Computed properties of V2Al5Fe (Cmmm)

V2Al5Fe was derived from VPt3 (I4/mmm) by replacing 16.7% of the Pt by Fe in an ordered pattern, then replacing Pt by Al.

The geometry is from PBEsol (VASP, 500 eV cutoff) under symmetry constraints. Single-point runs followed with r2SCAN (VASP). Values from the machine-learned potential MACE-MPA-0 follow a separate relaxation.

Computing times, on virtual CPUs of a shared Intel Xeon server
Method | k-points | One run
PBEsol (VASP) | 9×9×7 | not given
r2SCAN (VASP) | 9×9×7 | not given
MACE-MPA-0 | n/a | under 1 s on 1 CPU
PBEsol+DMFT (w2dynamics) | 8×8×6 | 13 min on 8 CPUs
One run is the wall time to compute the 8-atom cell from scratch, at fixed geometry with those k-points, plus any analysis of its bands, orbitals and charges, which differs between methods. DMFT's k-points and times are for primitive cells, which can have fewer atoms, and one run covers its bands and all the iterations of its loop.

The density of states is a broadened average over interpolated bands, and can be 20% or more from the value at the Fermi level itself. Bulk V2Al5Fe was computed with parallel spins. At its relaxed geometry under PBEsol, one antiparallel start ends within 15 meV per magnetic atom, so the true order is left open.

Property | PBEsol | MACE-MPA-0 | r2SCAN
Formation energy (eV/atom) | −0.164 | −0.177 | n/a
Spin moment per atom (μB) | 0.54 | n/a | 0.63
Volume per atom (Å³) | 14.07 | 14.13 | n/a
Bulk modulus (GPa) | n/a | 117 | n/a
Density of states at E_F (states/eV per atom) | 0.66 | n/a | 0.28

It has no band gap in PBEsol, and the states at the Fermi level are mainly V d and Fe d. Dynamical mean-field theory (PBEsol+DMFT in w2dynamics; U = 6.6 eV and J = 0.82 eV on Fe d; U = 4.9 eV and J = 0.64 eV on V d) describes the paramagnet at 600 K. Such results depend on U and J. The paramagnet is a bad metal, in which d electrons of Fe scatter too strongly to form quasiparticles, so it has no mass enhancement. It has unscreened d moments of up to 2.2 μB.

At 0 K, MACE-MPA-0 finds no imaginary vibration in a supercell of 64 atoms.

The crystal is orthorhombic (Cmmm). Its primitive cell in extended XYZ format, in Å:
8
Lattice="-1.876 1.876 3.9962 1.876 -1.876 3.9962 3.7546 3.7546 0" pbc="T T T"
V 0 0 0
V 1.877 1.877 3.996
Fe 0 0 3.996
Al 1.877 1.877 0
Al -0.02 1.856 1.998
Al 3.775 1.899 1.998
Al 1.856 -0.02 1.998
Al 1.899 3.775 1.998